Computed properties of AgAlTe2 (R-3m)

This crystal was derived from LiAlTe2 (R-3m; itself made from CdO by substitution) by replacing Li by Ag.

VASP relaxed the cell in PBE, with PBE PAW potentials (Al, Ag, Te), a 520 eV cutoff, Gaussian smearing of 0.1 eV. A copy was also relaxed with the machine-learned potential SevenNet-l3i5.

Computing times, on virtual CPUs of a shared server
Method | k-points | One run
PBE (VASP) | 10×10×10 | 92 s on 1 CPU
SevenNet-l3i5 | n/a | under 1 s on 1 CPU
One run is the wall time to compute the 4-atom cell from scratch, at fixed geometry with those k-points, plus any analysis of its bands, orbitals and charges, which differs between methods.

The density of states is a broadened average over interpolated bands, and can be 20% or more from the value at the Fermi level itself. The Fermi velocity is from interpolated bands, which at times puts it 10 to 20% too low.

data_AgAlTe2
_symmetry_space_group_name_H-M 'R-3m'
_symmetry_Int_Tables_number 166
_cell_length_a 4.09
_cell_length_b 4.09
_cell_length_c 20.759
_cell_angle_alpha 90
_cell_angle_beta 90
_cell_angle_gamma 120
loop_
_atom_site_label
_atom_site_fract_x
_atom_site_fract_y
_atom_site_fract_z
Ag1 0 0 0.5
Al1 0 0 0
Te1 0 0 0.2566

Property | PBE | SevenNet-l3i5
Formation energy (eV/atom) | −0.213 | −0.209
Volume per atom (Å³) | 25.06 | 25.33
Bulk modulus (GPa) | n/a | 49
Density of states at E_F (states/eV per atom) | 0.36 | n/a
Highest phonon at Γ (cm⁻¹) | n/a | 230
Mean Fermi velocity (10⁵ m/s) | 5.2 | n/a

It has no band gap in PBE, and the states at the Fermi level are mainly Te p.

A sample of this composition has been made, with a cell that fits I-42d (quoted by Yuan et al., 2023).

At 0 K, local-orbital PBE in the program CP2K finds no imaginary vibration at the zone centre, though SevenNet-l3i5 finds a vibration that is very soft or unstable.